LiAgHgSnS3Te (P1)

LiAgHgSnS3Te was modelled from Ag2HgSnS3Te (Cm) by replacing 50% of the Ag by Li in an ordered pattern.

Method
We optimised the atoms and lattice with plane-wave PBEsol in VASP. For comparison we relaxed it with the hybrid HSE06 (VASP) and the machine-learned potential PET-OMAD-S+D3(BJ).

Computing times, on virtual CPUs of a shared Intel Xeon server
Method | k-points | One run
PBEsol (VASP) | 5×5×4 | not given
r2SCAN (GPAW) | 5×5×4 | 5 min on 8 CPUs
SOGGA11-X (VASP) | 3×3×2 | not given
HSE06 (VASP) | 3×3×2 | not given
PET-OMAD-S+D3(BJ) | n/a | under 1 s on 1 CPU
One run is the wall time to compute the 8-atom cell from scratch, at fixed geometry with those k-points, plus any analysis of its bands, orbitals and charges, which differs between methods. Semilocal runs correct the energies, forces and stresses of SOGGA11-X (VASP) and HSE06 (VASP) for a coarse k-mesh, and a single run's time leaves them out.

Spin-orbit coupling is left out of the properties listed below, though the crystal holds Hg and Te. The formation energy's elemental references include the S8 molecule. The HSE06 k-mesh is coarse, which can put its gap about 0.1 eV off.

Properties
Property | Method and value
Band gap (eV) | PBEsol gives 0.33, HSE06 gives 1.34
Formation energy (eV/atom) | PBEsol gives −0.429, HSE06 gives −0.514, PET-OMAD-S+D3(BJ) gives −0.469
Volume per atom (Å³) | PBEsol gives 25.03, HSE06 gives 25.88, PET-OMAD-S+D3(BJ) gives 23.84
Bulk modulus (GPa) | PBEsol gives 42, PET-OMAD-S+D3(BJ) gives 44
Harmonic-mean electron mass (m_e) | HSE06 gives 0.176

In PBEsol the gap is direct; the valence edge is mainly S p, Te p and Ag d.

Stability
At 0 K, PBEsol finds no imaginary vibration at the zone centre.

Structure
The crystal is triclinic (P1). Its primitive cell in JSON:
{"lattice_angstrom": [[4.2016, -4.0847, 0.0345], [4.1564, 4.0382, -0.0304], [-4.1117, -0.0242, 5.8969]], "species": ["S", "S", "S", "Li", "Ag", "Sn", "Te", "Hg"], "fractional": [[0.137, 0.1524, 0.2906], [0.3775, 0.9164, 0.7866], [0.892, 0.38, 0.783], [0.7867, 0.1942, 0.9885], [0.221, 0.7756, 0.0079], [0.0262, 0.0332, 0.5316], [0.6429, 0.6187, 0.2381], [0.5143, 0.5271, 0.534]]}